Relaxed structures: ScInN2

Biaxial strain was applied to ScInN2 in the (001) plane. Positive strain is tensile. The atoms and the rest of the lattice relaxed, so that the only stress is the imposed one.

ScInN2 (P4/mmm), -1% biaxial strain in the (001) plane, relaxed in PBEsol (Quantum ESPRESSO):
{"group": "P4/mmm", "cell": {"a": 3.181, "c": 4.639}, "sites": [["In", "1a", 0, 0, 0], ["N", "1b", 0, 0, 0.5], ["N", "1c", 0.5, 0.5, 0], ["Sc", "1d", 0.5, 0.5, 0.5]]}

ScInN2 (P4/mmm), -1% biaxial strain in the (001) plane, relaxed in r2SCAN (VASP):
{"group": "P4/mmm", "cell": {"a": 3.206, "c": 4.662}, "sites": [["In", "1a", 0, 0, 0], ["N", "1b", 0, 0, 0.5], ["N", "1c", 0.5, 0.5, 0], ["Sc", "1d", 0.5, 0.5, 0.5]]}

ScInN2 (P4/mmm), -2% biaxial strain in the (001) plane, relaxed in PBEsol (Quantum ESPRESSO):
{"group": "P4/mmm", "cell": {"a": 3.149, "c": 4.68}, "sites": [["In", "1a", 0, 0, 0], ["N", "1b", 0, 0, 0.5], ["N", "1c", 0.5, 0.5, 0], ["Sc", "1d", 0.5, 0.5, 0.5]]}

ScInN2 (P4/mmm), -2% biaxial strain in the (001) plane, relaxed in r2SCAN (VASP):
{"group": "P4/mmm", "cell": {"a": 3.174, "c": 4.703}, "sites": [["In", "1a", 0, 0, 0], ["N", "1b", 0, 0, 0.5], ["N", "1c", 0.5, 0.5, 0], ["Sc", "1d", 0.5, 0.5, 0.5]]}

ScInN2 (P4/mmm), -3% biaxial strain in the (001) plane, relaxed in PBEsol (Quantum ESPRESSO):
{"group": "P4/mmm", "cell": {"a": 3.117, "c": 4.721}, "sites": [["In", "1a", 0, 0, 0], ["N", "1b", 0, 0, 0.5], ["N", "1c", 0.5, 0.5, 0], ["Sc", "1d", 0.5, 0.5, 0.5]]}

ScInN2 (P4/mmm), -3% biaxial strain in the (001) plane, relaxed in r2SCAN (VASP):
{"group": "P4/mmm", "cell": {"a": 3.141, "c": 4.745}, "sites": [["In", "1a", 0, 0, 0], ["N", "1b", 0, 0, 0.5], ["N", "1c", 0.5, 0.5, 0], ["Sc", "1d", 0.5, 0.5, 0.5]]}

ScInN2 (P4/mmm), -3% biaxial strain in the (001) plane, other dimensions held, relaxed in PBEsol (Quantum ESPRESSO):
{"group": "P4/mmm", "cell": {"a": 3.117, "c": 4.6}, "sites": [["In", "1a", 0, 0, 0], ["N", "1b", 0, 0, 0.5], ["N", "1c", 0.5, 0.5, 0], ["Sc", "1d", 0.5, 0.5, 0.5]]}

ScInN2 (P4/mmm), -3% biaxial strain in the (001) plane, other dimensions held, relaxed in r2SCAN (VASP):
{"group": "P4/mmm", "cell": {"a": 3.141, "c": 4.623}, "sites": [["In", "1a", 0, 0, 0], ["N", "1b", 0, 0, 0.5], ["N", "1c", 0.5, 0.5, 0], ["Sc", "1d", 0.5, 0.5, 0.5]]}
